Relaxed structures: Na4Cl3Br

In Na4Cl3Br, a fraction x of the Na atoms was replaced by Ag. Every composition used one cell of 8 atoms with 4 of these sites, and the atoms and the lattice relaxed.

Na4Cl3Br (Pm-3m), relaxed in r2SCAN (our DFT code):
{"group": "Pm-3m", "cell": {"a": 5.702}, "sites": [["Br", "1b", 0.5, 0.5, 0.5], ["Cl", "3d", 0, 0, 0.5], ["Na", "1a", 0, 0, 0], ["Na", "3c", 0, 0.5, 0.5]]}

Na4Cl3Br (Pm-3m), relaxed in PBEsol (our DFT code):
{"group": "Pm-3m", "cell": {"a": 5.693}, "sites": [["Br", "1b", 0.5, 0.5, 0.5], ["Cl", "3d", 0, 0, 0.5], ["Na", "1a", 0, 0, 0], ["Na", "3c", 0, 0.5, 0.5]]}

Na4Cl3Br (Pm-3m), relaxed in AM05 (VASP):
{"group": "Pm-3m", "cell": {"a": 5.766}, "sites": [["Br", "1b", 0.5, 0.5, 0.5], ["Cl", "3d", 0, 0, 0.5], ["Na", "1a", 0, 0, 0], ["Na", "3c", 0, 0.5, 0.5]]}

Na4Cl3Br (Pm-3m), relaxed in r2SCAN+D3(BJ)-ATM (our DFT code):
{"group": "Pm-3m", "cell": {"a": 5.662}, "sites": [["Br", "1b", 0.5, 0.5, 0.5], ["Cl", "3d", 0, 0, 0.5], ["Na", "1a", 0, 0, 0], ["Na", "3c", 0, 0.5, 0.5]]}

Na4Cl3Br (Pm-3m), relaxed in r2SCAN-L (VASP):
{"group": "Pm-3m", "cell": {"a": 5.631}, "sites": [["Br", "1b", 0.5, 0.5, 0.5], ["Cl", "3d", 0, 0, 0.5], ["Na", "1a", 0, 0, 0], ["Na", "3c", 0, 0.5, 0.5]]}

Na4Cl3Br (Pm-3m), relaxed in vdW-DF-cx (SIESTA):
{"group": "Pm-3m", "cell": {"a": 5.762}, "sites": [["Br", "1b", 0.5, 0.5, 0.5], ["Cl", "3d", 0, 0, 0.5], ["Na", "1a", 0, 0, 0], ["Na", "3c", 0, 0.5, 0.5]]}

Na3AgCl3Br (Pm-3m), relaxed in PBEsol (our DFT code):
{"group": "Pm-3m", "cell": {"a": 5.623}, "sites": [["Ag", "1a", 0, 0, 0], ["Br", "1b", 0.5, 0.5, 0.5], ["Cl", "3d", 0, 0, 0.5], ["Na", "3c", 0, 0.5, 0.5]]}

Na3AgCl3Br (Pm-3m), relaxed in AM05 (VASP):
{"group": "Pm-3m", "cell": {"a": 5.686}, "sites": [["Ag", "1a", 0, 0, 0], ["Br", "1b", 0.5, 0.5, 0.5], ["Cl", "3d", 0, 0, 0.5], ["Na", "3c", 0, 0.5, 0.5]]}

Na3AgCl3Br (Pm-3m), relaxed in r2SCAN+D3(BJ)-ATM (our DFT code):
{"group": "Pm-3m", "cell": {"a": 5.63}, "sites": [["Ag", "1a", 0, 0, 0], ["Br", "1b", 0.5, 0.5, 0.5], ["Cl", "3d", 0, 0, 0.5], ["Na", "3c", 0, 0.5, 0.5]]}

Na3AgCl3Br (Pm-3m), relaxed in r2SCAN-L (VASP):
{"group": "Pm-3m", "cell": {"a": 5.626}, "sites": [["Ag", "1a", 0, 0, 0], ["Br", "1b", 0.5, 0.5, 0.5], ["Cl", "3d", 0, 0, 0.5], ["Na", "3c", 0, 0.5, 0.5]]}

Na2Ag2Cl3Br (P4/mmm), relaxed in PBEsol (our DFT code):
{"group": "P4/mmm", "cell": {"a": 5.614, "c": 5.501}, "sites": [["Ag", "1a", 0, 0, 0], ["Ag", "1c", 0.5, 0.5, 0], ["Br", "1d", 0.5, 0.5, 0.5], ["Cl", "1b", 0, 0, 0.5], ["Cl", "2f", 0, 0.5, 0], ["Na", "2e", 0, 0.5, 0.5]]}

Na2Ag2Cl3Br (P4/mmm), relaxed in AM05 (VASP):
{"group": "P4/mmm", "cell": {"a": 5.679, "c": 5.53}, "sites": [["Ag", "1a", 0, 0, 0], ["Ag", "1c", 0.5, 0.5, 0], ["Br", "1d", 0.5, 0.5, 0.5], ["Cl", "1b", 0, 0, 0.5], ["Cl", "2f", 0, 0.5, 0], ["Na", "2e", 0, 0.5, 0.5]]}

Na2Ag2Cl3Br (P4/mmm), relaxed in r2SCAN+D3(BJ)-ATM (our DFT code):
{"group": "P4/mmm", "cell": {"a": 5.638, "c": 5.556}, "sites": [["Ag", "1a", 0, 0, 0], ["Ag", "1c", 0.5, 0.5, 0], ["Br", "1d", 0.5, 0.5, 0.5], ["Cl", "1b", 0, 0, 0.5], ["Cl", "2f", 0, 0.5, 0], ["Na", "2e", 0, 0.5, 0.5]]}

Na2Ag2Cl3Br (P4/mmm), relaxed in r2SCAN-L (VASP):
{"group": "P4/mmm", "cell": {"a": 5.662, "c": 5.572}, "sites": [["Ag", "1a", 0, 0, 0], ["Ag", "1c", 0.5, 0.5, 0], ["Br", "1d", 0.5, 0.5, 0.5], ["Cl", "1b", 0, 0, 0.5], ["Cl", "2f", 0, 0.5, 0], ["Na", "2e", 0, 0.5, 0.5]]}

Na2Ag2Cl3Br (P4/mmm), relaxed in vdW-DF-cx (SIESTA):
{"group": "P4/mmm", "cell": {"a": 5.636, "c": 5.557}, "sites": [["Ag", "1a", 0, 0, 0], ["Ag", "1c", 0.5, 0.5, 0], ["Br", "1d", 0.5, 0.5, 0.5], ["Cl", "1b", 0, 0, 0.5], ["Cl", "2f", 0, 0.5, 0], ["Na", "2e", 0, 0.5, 0.5]]}

NaAg3Cl3Br (P4/mmm), relaxed in PBEsol (our DFT code):
{"group": "P4/mmm", "cell": {"a": 5.503, "c": 5.614}, "sites": [["Ag", "1a", 0, 0, 0], ["Ag", "2e", 0, 0.5, 0.5], ["Br", "1d", 0.5, 0.5, 0.5], ["Cl", "1b", 0, 0, 0.5], ["Cl", "2f", 0, 0.5, 0], ["Na", "1c", 0.5, 0.5, 0]]}

NaAg3Cl3Br (P4/mmm), relaxed in AM05 (VASP):
{"group": "P4/mmm", "cell": {"a": 5.532, "c": 5.688}, "sites": [["Ag", "1a", 0, 0, 0], ["Ag", "2e", 0, 0.5, 0.5], ["Br", "1d", 0.5, 0.5, 0.5], ["Cl", "1b", 0, 0, 0.5], ["Cl", "2f", 0, 0.5, 0], ["Na", "1c", 0.5, 0.5, 0]]}

NaAg3Cl3Br (P4/mmm), relaxed in r2SCAN+D3(BJ)-ATM (our DFT code):
{"group": "P4/mmm", "cell": {"a": 5.566, "c": 5.65}, "sites": [["Ag", "1a", 0, 0, 0], ["Ag", "2e", 0, 0.5, 0.5], ["Br", "1d", 0.5, 0.5, 0.5], ["Cl", "1b", 0, 0, 0.5], ["Cl", "2f", 0, 0.5, 0], ["Na", "1c", 0.5, 0.5, 0]]}

NaAg3Cl3Br (P4/mmm), relaxed in r2SCAN-L (VASP):
{"group": "P4/mmm", "cell": {"a": 5.6, "c": 5.695}, "sites": [["Ag", "1a", 0, 0, 0], ["Ag", "2e", 0, 0.5, 0.5], ["Br", "1d", 0.5, 0.5, 0.5], ["Cl", "1b", 0, 0, 0.5], ["Cl", "2f", 0, 0.5, 0], ["Na", "1c", 0.5, 0.5, 0]]}

Ag4Cl3Br (Pm-3m), relaxed in r2SCAN (our DFT code):
{"group": "Pm-3m", "cell": {"a": 5.609}, "sites": [["Ag", "1a", 0, 0, 0], ["Ag", "3c", 0, 0.5, 0.5], ["Br", "1b", 0.5, 0.5, 0.5], ["Cl", "3d", 0, 0, 0.5]]}

Ag4Cl3Br (Pm-3m), relaxed in AM05 (VASP):
{"group": "Pm-3m", "cell": {"a": 5.545}, "sites": [["Ag", "1a", 0, 0, 0], ["Ag", "3c", 0, 0.5, 0.5], ["Br", "1b", 0.5, 0.5, 0.5], ["Cl", "3d", 0, 0, 0.5]]}

Ag4Cl3Br (Pm-3m), relaxed in r2SCAN+D3(BJ)-ATM (our DFT code):
{"group": "Pm-3m", "cell": {"a": 5.58}, "sites": [["Ag", "1a", 0, 0, 0], ["Ag", "3c", 0, 0.5, 0.5], ["Br", "1b", 0.5, 0.5, 0.5], ["Cl", "3d", 0, 0, 0.5]]}

Ag4Cl3Br (Pm-3m), relaxed in r2SCAN-L (VASP):
{"group": "Pm-3m", "cell": {"a": 5.628}, "sites": [["Ag", "1a", 0, 0, 0], ["Ag", "3c", 0, 0.5, 0.5], ["Br", "1b", 0.5, 0.5, 0.5], ["Cl", "3d", 0, 0, 0.5]]}

Ag4Cl3Br (Pm-3m), relaxed in vdW-DF-cx (SIESTA):
{"group": "Pm-3m", "cell": {"a": 5.529}, "sites": [["Ag", "1a", 0, 0, 0], ["Ag", "3c", 0, 0.5, 0.5], ["Br", "1b", 0.5, 0.5, 0.5], ["Cl", "3d", 0, 0, 0.5]]}
